Relaxed structures: BeCo

In BeCo, one Be atom in 16 was replaced by Al, Cu or As. All runs used one cell of 32 atoms, in which the atoms and the lattice relaxed.

BeCo (Pm-3m), spin-polarized, relaxed in r2SCAN (VASP):
{"group": "Pm-3m", "cell": {"a": 2.574}, "sites": [["Be", "1a", 0, 0, 0], ["Co", "1b", 0.5, 0.5, 0.5]]}

Al substituting for Be in BeCo (Pm-3m), 1 in 16, spin-polarized, relaxed in r2SCAN (VASP):
{"group": "Fm-3m", "cell": {"a": 10.397}, "sites": [["Al", "4a", 0, 0, 0], ["Be", "4b", 0, 0, 0.5], ["Be", "8c", 0.25, 0.25, 0.25], ["Be", "24d", 0, 0.25, 0.25], ["Be", "24e", 0, 0, 0.246], ["Co", "32f", 0.1228, 0.1228, 0.3772], ["Co", "32f", 0.1294, 0.1294, 0.1294]]}

Al substituting for Be in BeCo (Pm-3m), 1 in 16, spin-polarized, relaxed in PBEsol (Quantum ESPRESSO):
{"group": "Fm-3m", "cell": {"a": 10.335}, "sites": [["Al", "4a", 0, 0, 0], ["Be", "4b", 0, 0, 0.5], ["Be", "8c", 0.25, 0.25, 0.25], ["Be", "24d", 0, 0.25, 0.25], ["Be", "24e", 0, 0, 0.2489], ["Co", "32f", 0.1243, 0.1243, 0.3757], ["Co", "32f", 0.1293, 0.1293, 0.1293]]}

Cu substituting for Be in BeCo (Pm-3m), 1 in 16, spin-polarized, relaxed in r2SCAN (VASP):
{"group": "Fm-3m", "cell": {"a": 10.391}, "sites": [["Be", "4b", 0, 0, 0.5], ["Be", "8c", 0.25, 0.25, 0.25], ["Be", "24d", 0, 0.25, 0.25], ["Be", "24e", 0, 0, 0.2494], ["Co", "32f", 0.125, 0.125, 0.375], ["Co", "32f", 0.1284, 0.1284, 0.1284], ["Cu", "4a", 0, 0, 0]]}

Cu substituting for Be in BeCo (Pm-3m), 1 in 16, spin-polarized, relaxed in PBEsol (Quantum ESPRESSO):
{"group": "Fm-3m", "cell": {"a": 10.33}, "sites": [["Be", "4b", 0, 0, 0.5], ["Be", "8c", 0.25, 0.25, 0.25], ["Be", "24d", 0, 0.25, 0.25], ["Be", "24e", 0, 0, 0.2494], ["Co", "32f", 0.1249, 0.1249, 0.3751], ["Co", "32f", 0.1283, 0.1283, 0.1283], ["Cu", "4a", 0, 0, 0]]}

As substituting for Be in BeCo (Pm-3m), 1 in 16, spin-polarized, relaxed in r2SCAN (VASP):
{"group": "Fm-3m", "cell": {"a": 10.378}, "sites": [["As", "4a", 0, 0, 0], ["Be", "4b", 0, 0, 0.5], ["Be", "8c", 0.25, 0.25, 0.25], ["Be", "24d", 0, 0.25, 0.25], ["Be", "24e", 0, 0, 0.2548], ["Co", "32f", 0.1249, 0.1249, 0.3751], ["Co", "32f", 0.1272, 0.1272, 0.1272]]}

As substituting for Be in BeCo (Pm-3m), 1 in 16, spin-polarized, relaxed in PBEsol (Quantum ESPRESSO):
{"group": "Fm-3m", "cell": {"a": 10.339}, "sites": [["As", "4a", 0, 0, 0], ["Be", "4b", 0, 0, 0.5], ["Be", "8c", 0.25, 0.25, 0.25], ["Be", "24d", 0, 0.25, 0.25], ["Be", "24e", 0, 0, 0.2552], ["Co", "32f", 0.1253, 0.1253, 0.3747], ["Co", "32f", 0.1275, 0.1275, 0.1275]]}
